Computed properties of MgPb3S4 (Pm-3m)

MgPb3S4 was modelled from PbS (Fm-3m) by replacing 25% of the Pb by Mg in an ordered pattern.

VASP relaxed the cell in r2SCAN, with PBE PAW potentials (Mg, S, Pb_d), a 450 eV cutoff, Gaussian smearing of 0.1 eV. A copy was also relaxed with PBEsol (VASP) and the machine-learned potential MACE-MPA-0.

Computing times, on virtual CPUs of a shared server
Method | k-points | One run
r2SCAN (VASP) | 6×6×6 | not given
r2SCAN (GPAW) | 6×6×6 | 5.4 min on 8 CPUs
PBEsol (VASP) | 6×6×6 | not given
LAK (VASP) | 6×6×6 | not given
MACE-MPA-0 | n/a | under 1 s on 1 CPU
One run is the wall time to compute the 8-atom cell from scratch, at fixed geometry with those k-points, plus any analysis of its bands, orbitals and charges, which differs between methods.

A machine-learned potential finds that this structure, once disturbed, distorts and gains at least 48 meV per atom. The density of states is a broadened average over interpolated bands, and can be 20% or more from the value at the Fermi level itself. Spin-orbit coupling is left out of the properties listed below, though the crystal holds Pb. The formation energy's elemental references include the S8 molecule.

data_MgPb3S4
_symmetry_space_group_name_H-M 'Pm-3m'
_symmetry_Int_Tables_number 221
_cell_length_a 5.839
_cell_length_b 5.839
_cell_length_c 5.839
_cell_angle_alpha 90
_cell_angle_beta 90
_cell_angle_gamma 90
loop_
_atom_site_label
_atom_site_fract_x
_atom_site_fract_y
_atom_site_fract_z
S1 0.5 0.5 0.5
S2 0 0 0.5
Mg1 0 0 0
Pb1 0 0.5 0.5

Band gap (eV): r2SCAN gives 0.29, PBEsol gives 0.00
Formation energy (eV/atom): r2SCAN gives −0.802, PBEsol gives −0.679, MACE-MPA-0 gives −0.642
Volume per atom (Å³): r2SCAN gives 24.89, PBEsol gives 24.11, MACE-MPA-0 gives 25.46
Bulk modulus (GPa): PBEsol gives 62, MACE-MPA-0 gives 53
Density of states within 0.4 eV of E_F (states/eV per atom): PBEsol gives 0.03

LAK in the program VASP disagrees on the band gap, giving 0.60 eV.

At 0 K, PBEsol finds it unstable, with imaginary vibration at the zone centre (down to 117i cm⁻¹).